Relaxed structures: Pt2Al

In Pt2Al, every Pt atom was replaced by Ni, Pd or Re. Each began in the structure of Pt2Al, and the atoms and the lattice relaxed within its symmetry.

Pt2Al (I4/mmm), relaxed in BLYP (VASP):
{"group": "I4/mmm", "cell": {"a": 2.953, "c": 10.875}, "sites": [["Al", "2a", 0, 0, 0], ["Pt", "4e", 0, 0, 0.3537]]}

Pt2Al (I4/mmm), relaxed in rSCAN (VASP):
{"group": "I4/mmm", "cell": {"a": 2.857, "c": 10.735}, "sites": [["Al", "2a", 0, 0, 0], ["Pt", "4e", 0, 0, 0.3501]]}

Pt2Al (I4/mmm), relaxed in MS0 (VASP):
{"group": "I4/mmm", "cell": {"a": 2.793, "c": 10.933}, "sites": [["Al", "2a", 0, 0, 0], ["Pt", "4e", 0, 0, 0.3471]]}

Ni2Al (I4/mmm), relaxed in BLYP (VASP):
{"group": "I4/mmm", "cell": {"a": 2.868, "c": 8.846}, "sites": [["Al", "2a", 0, 0, 0], ["Ni", "4e", 0, 0, 0.3387]]}

Pd2Al (I4/mmm), relaxed in r2SCAN (our DFT code):
{"group": "I4/mmm", "cell": {"a": 2.931, "c": 10.015}, "sites": [["Al", "2a", 0, 0, 0], ["Pd", "4e", 0, 0, 0.35]]}

Pd2Al (I4/mmm), relaxed in PBEsol (our DFT code):
{"group": "I4/mmm", "cell": {"a": 2.92, "c": 9.936}, "sites": [["Al", "2a", 0, 0, 0], ["Pd", "4e", 0, 0, 0.3491]]}

Pd2Al (I4/mmm), relaxed in BLYP (VASP):
{"group": "I4/mmm", "cell": {"a": 3.01, "c": 10.297}, "sites": [["Al", "2a", 0, 0, 0], ["Pd", "4e", 0, 0, 0.3528]]}

Pd2Al (I4/mmm), relaxed in HSE06 (our DFT code):
{"group": "I4/mmm", "cell": {"a": 2.935, "c": 9.996}, "sites": [["Al", "2a", 0, 0, 0], ["Pd", "4e", 0, 0, 0.351]]}

Re2Al (I4/mmm), relaxed in BLYP (VASP):
{"group": "I4/mmm", "cell": {"a": 3.033, "c": 9.808}, "sites": [["Al", "2a", 0, 0, 0], ["Re", "4e", 0, 0, 0.3312]]}

Re2Al (I4/mmm), relaxed in rSCAN (VASP):
{"group": "I4/mmm", "cell": {"a": 2.98, "c": 9.579}, "sites": [["Al", "2a", 0, 0, 0], ["Re", "4e", 0, 0, 0.3308]]}

Re2Al (I4/mmm), relaxed in MS0 (VASP):
{"group": "I4/mmm", "cell": {"a": 2.966, "c": 9.552}, "sites": [["Al", "2a", 0, 0, 0], ["Re", "4e", 0, 0, 0.3303]]}

Re2Al (I4/mmm), relaxed in HSE06 (our DFT code):
{"group": "I4/mmm", "cell": {"a": 2.977, "c": 9.533}, "sites": [["Al", "2a", 0, 0, 0], ["Re", "4e", 0, 0, 0.33]]}

Ni2Al (I4/mmm), held on the lattice of Pt2Al, relaxed in r2SCAN (our DFT code):
{"group": "I4/mmm", "cell": {"a": 2.849, "c": 10.784}, "sites": [["Al", "2a", 0, 0, 0], ["Ni", "4e", 0, 0, 0.3403]]}

Ni2Al (I4/mmm), held on the lattice of Pt2Al, relaxed in PBEsol (our DFT code):
{"group": "I4/mmm", "cell": {"a": 2.839, "c": 10.727}, "sites": [["Al", "2a", 0, 0, 0], ["Ni", "4e", 0, 0, 0.3377]]}

Ni2Al (I4/mmm), held on the lattice of Pt2Al, relaxed in BLYP (VASP):
{"group": "I4/mmm", "cell": {"a": 2.955, "c": 10.866}, "sites": [["Al", "2a", 0, 0, 0], ["Ni", "4e", 0, 0, 0.3574]]}

Ni2Al (I4/mmm), held on the lattice of Pt2Al, relaxed in HSE06 (our DFT code):
{"group": "I4/mmm", "cell": {"a": 2.873, "c": 10.556}, "sites": [["Al", "2a", 0, 0, 0], ["Ni", "4e", 0, 0, 0.3527]]}
